Relaxed structures: Hf2CH

In Hf2CH, every Hf atom was replaced by Ti or Zr. Each began in the structure of Hf2CH, and the atoms and the lattice relaxed within its symmetry.

Ti2CH (R-3m), relaxed in PBEsol (GPAW):
{"group": "R-3m", "cell": {"a": 3.074, "c": 14.237}, "sites": [["C", "3b", 0, 0, 0.5], ["H", "3a", 0, 0, 0], ["Ti", "6c", 0, 0, 0.2442]]}

Zr2CH (R-3m), relaxed in PBEsol (GPAW) (doubtful):
{"group": "R-3m", "cell": {"a": 3.311, "c": 15.678}, "sites": [["C", "3b", 0, 0, 0.5], ["H", "3a", 0, 0, 0], ["Zr", "6c", 0, 0, 0.2446]]}

Ti2CH (R-3m), held on the lattice of Hf2CH, relaxed in PBEsol (GPAW):
{"group": "R-3m", "cell": {"a": 3.28, "c": 15.48}, "sites": [["C", "3b", 0, 0, 0.5], ["H", "3a", 0, 0, 0], ["Ti", "6c", 0, 0, 0.2368]]}
